Crystal record: EuNi3C (Imma)

The starting structure is that of LaNi3B (Imma), with La replaced by Eu, and B replaced by C.

VASP relaxed the atoms and the lattice in PBE+U, with PBE PAW potentials (C, Ni_pv, Eu), a 520 eV cutoff, Gaussian smearing of 0.1 eV, U = 6 eV on Eu f and 7×7×7 k-points along the computed cell's own vectors. The spins are collinear and spin–orbit coupling is left out, so no moment has an orbital part. An atom's moment is the part within a sphere round it, so the atoms' moments needn't add up to the cell's. In a test, a search of spin orders like the one below ended with antiparallel spins for three in four known antiferromagnets, and with parallel ones for seven in eight ferromagnets.

Computing times, on virtual CPUs of a shared Intel Xeon server
Method | k-points | Work | Runs | Total CPU time
PBE+U (VASP) | 7×7×7 | 1 cell of 10 atoms, relaxed | 6 | 12 h
A total includes any relaxation, mostly from another method's geometry, and further runs for band edges, spin states, other properties or references, whose cells and meshes can differ.

The PBE+U formation energy is against the pure elements, each relaxed by the same method, and has no fitted corrections. In a test on known compounds, such values lay typically 0.05 eV per atom from measured enthalpies, and over 0.18 in one case of ten. It doesn't show whether the crystal is stable against other compounds.

The crystal is orthorhombic, Imma (No. 74), with a = 4.887 Å, b = 7.032 Å, c = 8.155 Å. These and the sites are of the conventional cell, and the computed one has 10 atoms.

Element | Site | Position | Spin moment in PBE+U (μB)
C | 4e | 0, 1/4, 0.1271 | −0.01
Ni | 8g | 1/4, 0.0828, 1/4 | −0.05
Ni | 4a | 0, 0, 0 | −0.06
Eu | 4e | 0, 1/4, 0.5733 | 6.71

Net spin moment of the 10-atom cell: PBE+U gives 13.98 μB
Formation energy: PBE+U gives −0.057 eV/atom
Volume: PBE+U gives 14.01 Å³ per atom

In PBE+U the state given has parallel spins, and no gap or one of under 0.1 eV. Its spins started with sizes of 1.5 μB on Ni and 7 μB on Eu. The crystal was first relaxed from a start with the spin of Eu opposed to those of the 3d metals, and two other patterns of signs were then tried at that geometry. The first state is the one given. The nearest other had antiparallel spins that cancel, and lay 12 meV per atom of Eu above it. An order that wasn't tried may lie lower. The relaxation kept the symmetry of the atoms and their starting spins. Any distortions of under 0.02 Å were then averaged out.